Relaxed structures: LaNi2As2

In LaNi2As2, a fraction x of the Ni atoms was replaced by Pd. Every composition used one cell of 10 atoms with 4 of these sites, and the atoms and the lattice relaxed.

LaNi2As2 (Fmmm), relaxed in r2SCAN:
{"group": "Fmmm", "cell": {"a": 5.827, "b": 5.83, "c": 10.182}, "sites": [["As", "8i", 0, 0, 0.3626], ["La", "4a", 0, 0, 0], ["Ni", "8f", 0.25, 0.25, 0.25]]}

LaNi2As2 (Fmmm), relaxed in PBEsol:
{"group": "Fmmm", "cell": {"a": 5.789, "b": 5.793, "c": 9.973}, "sites": [["As", "8i", 0, 0, 0.3654], ["La", "4a", 0, 0, 0], ["Ni", "8f", 0.25, 0.25, 0.25]]}

LaNi2As2 (Fmmm), relaxed in r2SCAN+rVV10:
{"group": "Fmmm", "cell": {"a": 5.819, "b": 5.822, "c": 10.063}, "sites": [["As", "8i", 0, 0, 0.3636], ["La", "4a", 0, 0, 0], ["Ni", "8f", 0.25, 0.25, 0.25]]}

LaNi2As2 (Fmmm), relaxed in HISS+SOC:
{"group": "Fmmm", "cell": {"a": 5.856, "b": 5.862, "c": 9.744}, "sites": [["As", "8i", 0, 0, 0.3655], ["La", "4a", 0, 0, 0], ["Ni", "8f", 0.25, 0.25, 0.25]]}

LaNi2As2 (Fmmm), relaxed in HSE06:
{"group": "Fmmm", "cell": {"a": 5.863, "b": 5.868, "c": 9.837}, "sites": [["As", "8i", 0, 0, 0.3651], ["La", "4a", 0, 0, 0], ["Ni", "8f", 0.25, 0.25, 0.25]]}

La2Ni3PdAs4 (C222), relaxed in PBEsol:
{"group": "C222", "cell": {"a": 5.868, "b": 10.045, "c": 5.876}, "sites": [["As", "8l", 0.2402, 0.381, 0.2389], ["La", "4k", 0.25, 0.25, 0.7489], ["Ni", "2a", 0, 0, 0], ["Ni", "2b", 0, 0.5, 0], ["Ni", "2c", 0, 0.5, 0.5], ["Pd", "2d", 0, 0, 0.5]]}

La2Ni3PdAs4 (C222), relaxed in HISS+SOC:
{"group": "C222", "cell": {"a": 5.941, "b": 9.845, "c": 5.936}, "sites": [["As", "8l", 0.2408, 0.38, 0.2377], ["La", "4k", 0.25, 0.25, 0.7494], ["Ni", "2a", 0, 0, 0], ["Ni", "2b", 0, 0.5, 0], ["Ni", "2c", 0, 0.5, 0.5], ["Pd", "2d", 0, 0, 0.5]]}

LaNiPdAs2 (F222), relaxed in r2SCAN:
{"group": "F222", "cell": {"a": 6.004, "b": 6.012, "c": 10.238}, "sites": [["As", "8g", 0, 0, 0.3729], ["La", "4a", 0, 0, 0], ["Ni", "4d", 0.25, 0.25, 0.75], ["Pd", "4c", 0.25, 0.25, 0.25]]}

LaNiPdAs2 (F222), relaxed in PBEsol:
{"group": "F222", "cell": {"a": 5.934, "b": 5.94, "c": 10.178}, "sites": [["As", "8g", 0, 0, 0.3736], ["La", "4a", 0, 0, 0], ["Ni", "4d", 0.25, 0.25, 0.75], ["Pd", "4c", 0.25, 0.25, 0.25]]}

LaNiPdAs2 (F222), relaxed in r2SCAN+rVV10:
{"group": "F222", "cell": {"a": 5.98, "b": 5.986, "c": 10.195}, "sites": [["As", "8g", 0, 0, 0.3733], ["La", "4a", 0, 0, 0], ["Ni", "4d", 0.25, 0.25, 0.75], ["Pd", "4c", 0.25, 0.25, 0.25]]}

LaNiPdAs2 (F222), relaxed in HISS+SOC:
{"group": "F222", "cell": {"a": 6.004, "b": 6.009, "c": 10.005}, "sites": [["As", "8g", 0, 0, 0.3747], ["La", "4a", 0, 0, 0], ["Ni", "4c", 0.25, 0.25, 0.25], ["Pd", "4d", 0.25, 0.25, 0.75]]}

LaNiPdAs2 (F222), relaxed in HSE06:
{"group": "F222", "cell": {"a": 6.009, "b": 6.013, "c": 10.075}, "sites": [["As", "8g", 0, 0, 0.374], ["La", "4a", 0, 0, 0], ["Ni", "4c", 0.25, 0.25, 0.25], ["Pd", "4d", 0.25, 0.25, 0.75]]}

La2NiPd3As4 (C222), relaxed in PBEsol:
{"group": "C222", "cell": {"a": 6.001, "b": 10.234, "c": 6.008}, "sites": [["As", "8l", 0.2392, 0.1258, 0.2379], ["La", "4k", 0.25, 0.25, 0.7482], ["Ni", "2a", 0, 0, 0], ["Pd", "2b", 0, 0.5, 0], ["Pd", "2c", 0, 0.5, 0.5], ["Pd", "2d", 0, 0, 0.5]]}

La2NiPd3As4 (C222), relaxed in HISS+SOC:
{"group": "C222", "cell": {"a": 6.079, "b": 10.086, "c": 6.073}, "sites": [["As", "8l", 0.2395, 0.1271, 0.2367], ["La", "4k", 0.25, 0.25, 0.7488], ["Ni", "2a", 0, 0, 0], ["Pd", "2b", 0, 0.5, 0], ["Pd", "2c", 0, 0.5, 0.5], ["Pd", "2d", 0, 0, 0.5]]}

LaPd2As2 (Fmmm), relaxed in r2SCAN+rVV10:
{"group": "Fmmm", "cell": {"a": 6.09, "b": 6.096, "c": 10.407}, "sites": [["As", "8i", 0, 0, 0.3799], ["La", "4a", 0, 0, 0], ["Pd", "8f", 0.25, 0.25, 0.25]]}

LaPd2As2 (Fmmm), relaxed in HISS+SOC:
{"group": "Fmmm", "cell": {"a": 6.117, "b": 6.129, "c": 10.257}, "sites": [["As", "8i", 0, 0, 0.3805], ["La", "4a", 0, 0, 0], ["Pd", "8f", 0.25, 0.25, 0.25]]}

LaPd2As2 (Fmmm), relaxed in HSE06:
{"group": "Fmmm", "cell": {"a": 6.12, "b": 6.125, "c": 10.32}, "sites": [["As", "8i", 0, 0, 0.3799], ["La", "4a", 0, 0, 0], ["Pd", "8f", 0.25, 0.25, 0.25]]}
